Relaxed structures: WMo3N4

One point defect at a time was put into WMo3N4: N vacancy (next to 6 Mo); Mo vacancy (site 1 of 2); Mo-on-W antisite. The perfect cell has 32 atoms. Its lattice was held, and the atoms relaxed.

A neutral N vacancy (next to 6 Mo) in WMo3N4 (P-6m2), 32-atom cell, relaxed in PBE (Quantum ESPRESSO):
{"group": "P3m1", "cell": {"a": 5.723, "c": 11.456}, "sites": [["Mo", "1b", "1/3", "2/3", 0.2463], ["Mo", "1b", "1/3", "2/3", 0.7509], ["Mo", "1b", "1/3", "2/3", 0.9999], ["Mo", "3d", 0.3314, 0.1657, 0.2478], ["Mo", "3d", 0.3339, 0.1669, 0.0018], ["Mo", "3d", 0.3349, 0.1674, 0.753], ["N", "1a", 0, 0, 0.8847], ["N", "1c", "2/3", "1/3", 0.3805], ["N", "1c", "2/3", "1/3", 0.619], ["N", "3d", 0.0028, 0.5014, 0.8782], ["N", "3d", 0.1657, 0.3314, 0.3799], ["N", "3d", 0.1668, 0.3335, 0.6179], ["N", "3d", 0.5009, 0.0018, 0.1212], ["W", "1b", "1/3", "2/3", 0.4985], ["W", "3d", 0.3334, 0.1667, 0.4998]]}

A neutral Mo vacancy (site 1 of 2) in WMo3N4 (P-6m2), 32-atom cell, relaxed in PBE (Quantum ESPRESSO):
{"group": "P-6m2", "cell": {"a": 5.723, "c": 11.456}, "sites": [["Mo", "2g", 0, 0, 0.2316], ["Mo", "3j", 0.0026, 0.5013, 0], ["Mo", "6n", 0.5022, 0.0045, 0.2463], ["N", "2h", "1/3", "2/3", 0.3812], ["N", "2i", "2/3", "1/3", 0.1163], ["N", "6n", 0.1676, 0.3352, 0.1239], ["N", "6n", 0.3341, 0.1671, 0.383], ["W", "1b", 0, 0, 0.5], ["W", "3k", 0.5009, 0.0018, 0.5]]}

A neutral Mo-on-W antisite in WMo3N4 (P-6m2), 32-atom cell, relaxed in PBE (Quantum ESPRESSO):
{"group": "P-6m2", "cell": {"a": 5.723, "c": 11.456}, "sites": [["Mo", "1e", "2/3", "1/3", 0], ["Mo", "1f", "2/3", "1/3", 0.5], ["Mo", "2i", "2/3", "1/3", 0.2489], ["Mo", "3j", 0.1665, 0.333, 0], ["Mo", "6n", 0.1666, 0.3332, 0.2479], ["N", "2g", 0, 0, 0.3826], ["N", "2h", "1/3", "2/3", 0.1211], ["N", "6n", 0.0023, 0.5012, 0.381], ["N", "6n", 0.3336, 0.1668, 0.1208], ["W", "3k", 0.1672, 0.3343, 0.5]]}
